Relaxed structures: TaNbCN

The amount of H in TaNbCN was varied, by putting it in place of one N atom in cells of 36 and 16 atoms. In each cell the atoms and the lattice relaxed.

H substituting for N in TaNbCN (P3m1), 11.1% H, relaxed in PBE (VASP):
{"group": "R3m", "cell": {"a": 9.012, "c": 17.308}, "sites": [["C", "3a", 0, 0, 0.2219], ["C", "3a", 0, 0, 0.5554], ["C", "3a", 0, 0, 0.8902], ["C", "18c", 0.0001, 0.3341, 0.2225], ["H", "3a", 0, 0, 0.0552], ["N", "3a", 0, 0, 0.3886], ["N", "3a", 0, 0, 0.7217], ["N", "18c", 0.0024, 0.3339, 0.7218], ["Nb", "9b", 0.2199, 0.4398, 0.8081], ["Nb", "9b", 0.221, 0.1105, 0.8062], ["Nb", "9b", 0.2218, 0.4436, 0.1397], ["Ta", "9b", 0.2196, 0.4392, 0.6362], ["Ta", "9b", 0.2217, 0.1108, 0.305], ["Ta", "9b", 0.2218, 0.1109, 0.6385]]}

H substituting for N in TaNbCN (P3m1), 25% H, relaxed in PBE (VASP):
{"group": "P3m1", "cell": {"a": 6.006, "c": 5.792}, "sites": [["C", "1c", "2/3", "1/3", 0.9991], ["C", "3d", 0.1683, 0.3367, 0.999], ["H", "1c", "2/3", "1/3", 0.5038], ["N", "3d", 0.1679, 0.3357, 0.501], ["Nb", "1a", 0, 0, 0.2513], ["Nb", "3d", 0.0041, 0.502, 0.2424], ["Ta", "1a", 0, 0, 0.7484], ["Ta", "3d", 0.0049, 0.5025, 0.7568]]}
